Cubic AgMgPdSn from first principles

This crystal was derived from LiMgPdSn (F-43m) by replacing Li by Ag.

How was it computed?
PBEsol: plane-wave DFT (VASP), gave the structure
PET-OMAD-S: machine-learned potential, relaxed for itself

Computing times, on virtual CPUs of a shared Intel Xeon server
Method | k-points | One run
PBEsol (VASP) | 10×10×10 | not given
r2SCAN (GPAW) | 10×10×10 | 5.3 min on 2 CPUs
PET-OMAD-S | n/a | under 1 s on 1 CPU
One run is the wall time to compute the 4-atom cell from scratch, at fixed geometry with those k-points, plus any analysis of its bands, orbitals and charges, which differs between methods.

The thermal expansion is from quasi-harmonic theory to first order, for the perfect crystal. Against 85 measured crystals, PBEsol's mean coefficient was typically 8% off in insulators and 12% in metals, mostly too low, and one time in ten a quarter off or more. The phonons were computed in supercells, with k-meshes of their own and a smearing of 0.3 eV. The learned potential's expansion is only a rough guide: typically 10% off PBEsol's, and at times a third or more. A metal's electrons add a small part, which the learned potential leaves out. The heat capacity is that of harmonic phonons and any free electrons at the static lattice, with the work of expansion. Against 97 measured crystals, PBEsol's heat capacity was typically 1.5% off, and one time in ten 5% or more.

Where are the atoms?
{"space_group": "F-43m (No. 216)", "abc_angstrom": [6.541, 6.541, 6.541], "angles": [90, 90, 90], "sites": [["Ag", "4c", 0.25, 0.25, 0.25], ["Mg", "4b", 0, 0, 0.5], ["Pd", "4d", 0.25, 0.25, 0.75], ["Sn", "4a", 0, 0, 0]]}

What is known of its stability?
At 0 K, PBEsol finds no imaginary vibration at the zone centre.

What does the calculation predict?
Property | Method and value
Formation energy (eV/atom) | PBEsol gives −0.422, PET-OMAD-S gives −0.421
Volume per atom (Å³) | PBEsol gives 17.49, PET-OMAD-S gives 17.43
Mean linear thermal expansion coefficient at 300 K (10⁻⁶/K) | PBEsol gives 21.1, PET-OMAD-S gives 21.6
Heat capacity at constant pressure at 300 K (J/(K·mol of atoms)) | PBEsol gives 25.5, PET-OMAD-S gives 25.3

It has no band gap in PBEsol.